Relaxed structures: WTiO4

One point defect at a time was put into WTiO4: O vacancy (next to 1 Ti and 2 W); W vacancy; Ti-on-W antisite. The perfect cell has 24 atoms. Its lattice was held, and the atoms relaxed.

A neutral O vacancy (next to 1 Ti and 2 W) in WTiO4 (Pnc2), 24-atom cell, relaxed in PBEsol:
23
Lattice="-4.9369 4.611 0 4.9369 4.611 0 0 4.611 -5.6194" pbc="T T T"
O -1.62 5.777 -4.964
O -3.216 8.126 -4.962
O -1.8 10.344 -4.961
O 1.621 8.259 -4.94
Ti 0.01 4.708 -4.759
Ti -0.106 9.235 -4.664
W -2.529 6.947 -3.588
O 4.152 7.992 -3.59
O 0.854 5.814 -3.492
O -0.796 7.918 -3.539
O 0.881 10.428 -3.548
W 2.66 6.748 -3.395
O 1.798 3.476 -2.156
O -1.701 5.801 -2.161
O 1.717 7.952 -2.133
Ti -0.11 2.292 -2.016
Ti 0.034 6.871 -1.93
W -2.453 4.615 -0.81
O -4.124 5.625 -0.794
O -0.88 8.2 -0.825
O -0.817 3.554 -0.718
W 2.433 4.583 -0.733
O 0.771 5.703 -0.661

A neutral W vacancy in WTiO4 (Pnc2), 24-atom cell, relaxed in PBEsol:
23
Lattice="-4.9369 4.611 0 4.9369 4.611 0 0 4.611 -5.6194" pbc="T T T"
O -3.218 8.171 -4.967
O -1.719 10.273 -4.967
Ti -0.294 4.582 -4.839
O -1.654 5.756 -4.761
O 1.654 8.077 -4.761
Ti 0.294 9.251 -4.839
W 2.448 6.744 -3.638
W -2.448 7.089 -3.638
O 0.839 5.817 -3.548
O -0.839 8.016 -3.548
O 4.088 7.967 -3.534
O 0.849 10.477 -3.534
O 3.351 5.949 -2.242
O -3.351 7.884 -2.242
O -1.691 5.861 -2.116
O 1.691 7.972 -2.116
Ti 0 2.305 -1.937
Ti 0 6.916 -1.789
W -2.468 4.611 -0.875
O -0.857 3.58 -0.737
O -4.079 5.642 -0.737
O 0.672 5.709 -0.663
O -0.672 8.124 -0.663

A neutral Ti-on-W antisite in WTiO4 (Pnc2), 24-atom cell, relaxed in PBEsol:
24
Lattice="-4.9369 4.611 0 4.9369 4.611 0 0 4.611 -5.6194" pbc="T T T"
O -1.666 5.65 -4.904
O 1.666 8.183 -4.904
Ti 0.031 4.48 -4.838
O -3.244 8.059 -4.832
Ti -0.031 9.353 -4.838
O -1.693 10.385 -4.832
O 0.782 5.82 -3.571
W -2.324 6.805 -3.605
W 2.324 7.028 -3.605
O -0.782 8.013 -3.571
O 4.073 7.956 -3.523
O 0.863 10.488 -3.523
O 1.687 3.347 -2.152
O 3.25 5.875 -2.152
O -1.743 5.783 -2.046
Ti 0 6.916 -2.034
O 1.743 8.05 -2.046
Ti 0 2.305 -1.911
Ti 2.468 4.611 -0.977
O -0.811 3.519 -0.728
W -2.468 4.611 -0.665
O 0.843 5.648 -0.724
O -4.126 5.703 -0.728
O -0.843 8.185 -0.724
